Tetragonal NaAgCdSnO4 from first principles

This crystal was modelled from Li2CdPbO4 (I-42m) by replacing Li by Ag, then replacing 50% of the Ag by Na in an ordered pattern, then replacing Pb by Sn.

Structure relaxed by r2SCAN in our DFT code. Also run on that structure: G0W0@r2SCAN (VASP). Relaxed separately: PBEsol (our DFT code) and the machine-learned potential SevenNet-l3i5.

Computing times, on virtual CPUs of a shared AMD EPYC server
Method | k-points | One run
r2SCAN (our DFT code) | 10×10×10 | 3.2 min on 1 CPU
PBEsol (our DFT code) | 10×10×10 | 2 min on 1 CPU
r2SCAN (our DFT code, second run) | 10×10×10 | 1.7 min on 1 CPU
HSE06 (our DFT code) | 10×10×10 | 56 s on 16 CPUs
G0W0@r2SCAN (VASP) | 4×4×4 | not given
SevenNet-l3i5 | n/a | under 1 s on 1 CPU
One run is the wall time to compute the 8-atom cell from scratch, at fixed geometry with those k-points, plus any analysis of its bands, orbitals and charges, which differs between methods.

The G0W0@r2SCAN gap is rough, as its basis and k-mesh aren't fully converged.

The crystal is tetragonal (I-4). Its primitive cell in extended XYZ format, in Å:
8
Lattice="-2.4614 2.4614 5.3006 2.4614 -2.4614 5.3006 2.4614 2.4614 -5.3006" pbc="T T T"
Na 2.461 0 2.65
Ag 0 2.461 2.65
O -1.296 1.362 6.44
O 1.362 1.296 4.162
O 3.758 1.1 1.139
O 1.1 1.165 -1.139
Cd 0 0 5.301
Sn 0 0 0

Na has 4 O at 2.27 Å; Cd has 4 O at 2.20 Å; Ag has 4 O at 2.34 Å.

Property | Method and value
Band gap (eV) | r2SCAN gives 0.55, G0W0@r2SCAN gives 1.54, PBEsol gives 0.10
Formation energy (eV/atom) | r2SCAN gives −1.239, PBEsol gives −1.106, SevenNet-l3i5 gives −1.123
Volume per atom (Å³) | r2SCAN gives 16.06, PBEsol gives 15.92, SevenNet-l3i5 gives 16.78
Bulk modulus (GPa) | PBEsol gives 77, SevenNet-l3i5 gives 69
Harmonic-mean electron mass (m_e) | r2SCAN gives 0.253
Harmonic-mean hole mass (m_e) | r2SCAN gives 2.90
Shear modulus (GPa) | PBEsol gives 11, SevenNet-l3i5 gives 16

In r2SCAN the gap is indirect; the valence edge is mainly O p and Ag d.

At 0 K, r2SCAN finds no imaginary vibration at the zone centre.